Relaxed structures: C26H12S8

In C26H12S8, every S atom was replaced by O, Se or Te. Each began in the structure of C26H12S8, and the atoms and the lattice relaxed within its symmetry.

C26H12Se8 (P-1), relaxed in HSE06+D3(BJ):
{"group": "P-1", "cell": {"a": 6.356, "b": 13.428, "c": 15.196, "alpha": 105.13, "beta": 100.05, "gamma": 90.77}, "sites": [["C", "2i", 0.0177, 0.3529, 0.3868], ["C", "2i", 0.0212, 0.7375, 0.2561], ["C", "2i", 0.0279, 0.3038, 0.4566], ["C", "2i", 0.0862, 0.0267, 0.9955], ["C", "2i", 0.1445, 0.2527, 0.6965], ["C", "2i", 0.1452, 0.5759, 0.614], ["C", "2i", 0.1533, 0.0256, 0.9101], ["C", "2i", 0.1741, 0.3215, 0.3289], ["C", "2i", 0.1976, 0.9954, 0.7415], ["C", "2i", 0.1994, 0.8095, 0.2673], ["C", "2i", 0.2225, 0.3515, 0.2514], ["C", "2i", 0.2506, 0.4204, 0.789], ["C", "2i", 0.2664, 0.568, 0.547], ["C", "2i", 0.2742, 0.6828, 0.9603], ["C", "2i", 0.2946, 0.3391, 0.7218], ["C", "2i", 0.3045, 0.2482, 0.3543], ["C", "2i", 0.3102, 0.8269, 0.2032], ["C", "2i", 0.3215, 0.7069, 0.8801], ["C", "2i", 0.3259, 0.0794, 0.8982], ["C", "2i", 0.3531, 0.0628, 0.8046], ["C", "2i", 0.3867, 0.3026, 0.2145], ["C", "2i", 0.4345, 0.6411, 0.008], ["C", "2i", 0.4407, 0.5037, 0.5331], ["C", "2i", 0.4788, 0.3161, 0.1384], ["C", "2i", 0.4822, 0.0562, 0.6671], ["C", "2i", 0.4876, 0.9006, 0.2382], ["H", "2i", 0.121, 0.6966, 0.9817], ["H", "2i", 0.14, 0.4108, 0.225], ["H", "2i", 0.1627, 0.1815, 0.6457], ["H", "2i", 0.1737, 0.5307, 0.6638], ["H", "2i", 0.1882, 0.0758, 0.0571], ["H", "2i", 0.2069, 0.7398, 0.8356], ["H", "2i", 0.2642, 0.7876, 0.1303], ["H", "2i", 0.3412, 0.4936, 0.8194], ["H", "2i", 0.4333, 0.1301, 0.9564], ["H", "2i", 0.4349, 0.3393, 0.6904], ["H", "2i", 0.4365, 0.6174, 0.0706], ["H", "2i", 0.4759, 0.4574, 0.5823], ["Se", "2i", 0.0001, 0.3939, 0.8279], ["Se", "2i", 0.0002, 0.0568, 0.204], ["Se", "2i", 0.1758, 0.6555, 0.4701], ["Se", "2i", 0.2367, 0.9668, 0.6189], ["Se", "2i", 0.2428, 0.2102, 0.4572], ["Se", "2i", 0.3182, 0.8923, 0.3872], ["Se", "2i", 0.3252, 0.3708, 0.0465], ["Se", "2i", 0.4973, 0.7925, 0.7213]]}

C26H12Se8 (P-1), held on the lattice of C26H12S8, relaxed in HSE06+D3(BJ):
{"group": "P-1", "cell": {"a": 5.979, "b": 13.489, "c": 15.206, "alpha": 107.99, "beta": 96.65, "gamma": 91.81}, "sites": [["C", "2i", 0.0046, 0.2607, 0.7182], ["C", "2i", 0.0462, 0.3499, 0.3732], ["C", "2i", 0.0502, 0.3002, 0.4401], ["C", "2i", 0.0903, 0.0288, 0.9963], ["C", "2i", 0.1234, 0.5786, 0.6227], ["C", "2i", 0.1529, 0.0329, 0.9103], ["C", "2i", 0.1671, 0.2482, 0.6604], ["C", "2i", 0.1768, 0.0029, 0.7392], ["C", "2i", 0.1858, 0.6887, 0.9838], ["C", "2i", 0.1873, 0.8089, 0.2886], ["C", "2i", 0.2133, 0.3177, 0.3118], ["C", "2i", 0.2474, 0.7177, 0.9075], ["C", "2i", 0.256, 0.5706, 0.554], ["C", "2i", 0.2705, 0.3479, 0.2354], ["C", "2i", 0.2953, 0.8254, 0.2201], ["C", "2i", 0.3127, 0.4122, 0.7605], ["C", "2i", 0.3347, 0.0857, 0.8943], ["C", "2i", 0.3375, 0.3309, 0.6843], ["C", "2i", 0.3413, 0.6371, 0.0215], ["C", "2i", 0.3441, 0.2425, 0.331], ["C", "2i", 0.3499, 0.0689, 0.7984], ["C", "2i", 0.4369, 0.5047, 0.5346], ["C", "2i", 0.4417, 0.2965, 0.193], ["C", "2i", 0.4547, 0.6894, 0.8829], ["C", "2i", 0.4708, 0.0562, 0.654], ["C", "2i", 0.4866, 0.898, 0.2505], ["H", "2i", 0.0271, 0.7072, 0.0105], ["H", "2i", 0.1371, 0.7574, 0.8699], ["H", "2i", 0.1489, 0.533, 0.6698], ["H", "2i", 0.1685, 0.1769, 0.6031], ["H", "2i", 0.1882, 0.4084, 0.2134], ["H", "2i", 0.2005, 0.0751, 0.0586], ["H", "2i", 0.2367, 0.787, 0.1473], ["H", "2i", 0.3343, 0.6091, 0.0803], ["H", "2i", 0.4206, 0.4828, 0.7915], ["H", "2i", 0.4579, 0.1337, 0.9505], ["H", "2i", 0.4708, 0.4594, 0.582], ["H", "2i", 0.4786, 0.328, 0.6453], ["Se", "2i", 0.0277, 0.0461, 0.2005], ["Se", "2i", 0.0565, 0.3906, 0.812], ["Se", "2i", 0.1678, 0.6581, 0.4821], ["Se", "2i", 0.2081, 0.9671, 0.6138], ["Se", "2i", 0.2687, 0.2029, 0.4312], ["Se", "2i", 0.3306, 0.8912, 0.4071], ["Se", "2i", 0.4022, 0.3772, 0.0369], ["Se", "2i", 0.4478, 0.8015, 0.7505]]}
